Computed properties of Y2Ir2Cd (Immm)

This crystal was modelled from Y2Ir2Ag (Immm) by replacing Ag by Cd.

Method
We optimised the atoms and lattice with plane-wave r2SCAN in our DFT code, keeping the symmetry. For comparison we relaxed it with the hybrid HSE06 (our DFT code).

Computing times, on virtual CPUs of a shared AMD EPYC server
Method | k-points | One run
r2SCAN (our DFT code) | 10×10×10 | 1.7 min on 1 CPU
LAK (VASP) | 10×10×10 | not given
HSE06 (our DFT code) | 8×8×8 | 39 s on 6 CPUs
One run is the wall time to compute the 5-atom cell from scratch, at fixed geometry with those k-points, plus any analysis of its bands, orbitals and charges, which differs between methods.

The plasma energy is the unscreened one, from the bands' slopes on the Fermi surface, which was sampled on a fine grid of its own, and not on the k-mesh. It is not the plasmon's energy, which is shifted by transitions between bands. Among metals that have been measured, Drude fits to optical data mostly come within 10% of such values for simple and noble metals. They are up to about 40% lower for transition metals and their compounds, and lower still for strongly correlated ones. The mean over directions is a root mean square. Spin-orbit coupling can matter with Ir: in tests on metals with 5d elements, it lowered the plasma energy by 5% typically and 17% at most. The resistivity is only the part that phonons cause in a perfect, ordered crystal, by the Boltzmann equation with harmonic phonons and no thermal expansion. In tests, half of 74 compounds measured 1.1 to 2 times r2SCAN's value, or 1.2 to 2.1 times PBEsol's, in part from their defects. A quarter measured more, carbides often several times as much, and a few about a third less than was computed. Spin-orbit coupling is left out, and can matter with Ir: in tests with Ta, W, Re, Ir and Pt, leaving it out put the resistivity 4 to 36% low. The mean over directions is the inverse of the mean conductivity, and is near a polycrystal's value. HSE06 tends to make a metal's bands too wide and its moments too large, so a GGA is often nearer to measurement.

Properties
Property | r2SCAN | HSE06
Formation energy (eV/atom) | −0.769 | −0.790
Volume per atom (Å³) | 21.37 | 21.35
Resistivity from phonons at 300 K (mean over directions), in μΩ cm | 49.8 | n/a
Drude plasma energy (mean over directions), in eV | 3.16 | n/a

It has no band gap in r2SCAN, and the states at the Fermi level are mainly Y d and Ir d. It has none in HSE06 either. PBEsol in our DFT code disagrees on the resistivity from phonons at 300 K (mean over directions), giving 63.6 μΩ cm.

Stability
At 0 K, r2SCAN finds no imaginary vibration in a supercell of 320 atoms.

Structure
data_Y2Ir2Cd
_symmetry_space_group_name_H-M 'Immm'
_symmetry_Int_Tables_number 71
_cell_length_a 4.395
_cell_length_b 5.918
_cell_length_c 8.216
_cell_angle_alpha 90
_cell_angle_beta 90
_cell_angle_gamma 90
loop_
_atom_site_label
_atom_site_fract_x
_atom_site_fract_y
_atom_site_fract_z
Y1 0 0 0.2907
Cd1 0.5 0 0
Ir1 0 0.2893 0